Crystal record: Li2Ga2TaVS8 (C2/m)

This crystal was built from LiGaVS4 (C2/c; itself made from LiGaVO4 by substitution) by replacing 50% of the V by Ta in an ordered pattern.

GPAW relaxed the cell in PBEsol, with GPAW's PBE PAW data sets, plane waves to 500 eV, Gaussian smearing of 0.1 eV. A copy was also relaxed with the machine-learned potential MACE-MPA-0.

Computing times, on virtual CPUs of a shared server
Method | k-points | One run
PBEsol (GPAW) | 7×7×7 | 5.3 min on 8 CPUs
MACE-MPA-0 | n/a | under 1 s on 1 CPU
One run is the wall time to compute the 14-atom cell from scratch, at fixed geometry with those k-points, plus any analysis of its bands, orbitals and charges, which differs between methods.

The density of states is a broadened average over interpolated bands, and can be 20% or more from the value at the Fermi level itself. The formation energy's elemental references include the S8 molecule. The spins were started parallel, and another order may lie lower.

{"space_group": "C2/m (No. 12)", "abc_angstrom": [12.552, 7.163, 6.912], "angles": [90, 122.81, 90], "sites": [["Li", "4i", 0.8726, 0, 0.1089], ["S", "4i", 0.7313, 0, 0.2325], ["S", "4i", 0.2722, 0, 0.2927], ["S", "8j", 0.009, 0.2625, 0.264], ["Ta", "2b", 0, 0.5, 0], ["V", "2d", 0, 0.5, 0.5], ["Ga", "4f", 0.25, 0.25, 0.5]]}

Formation energy (eV/atom): PBEsol gives −0.919, MACE-MPA-0 gives −0.882
Spin moment per atom (μB): PBEsol gives 0.14
Volume per atom (Å³): PBEsol gives 18.65, MACE-MPA-0 gives 19.28
Bulk modulus (GPa): MACE-MPA-0 gives 57
Density of states within 0.4 eV of E_F (states/eV per atom): PBEsol gives 0.30

It has no band gap in PBEsol, and the states at the Fermi level are mainly V d.

At 0 K, MACE-MPA-0 finds it unstable, with imaginary vibration at the zone centre (down to 73i cm⁻¹).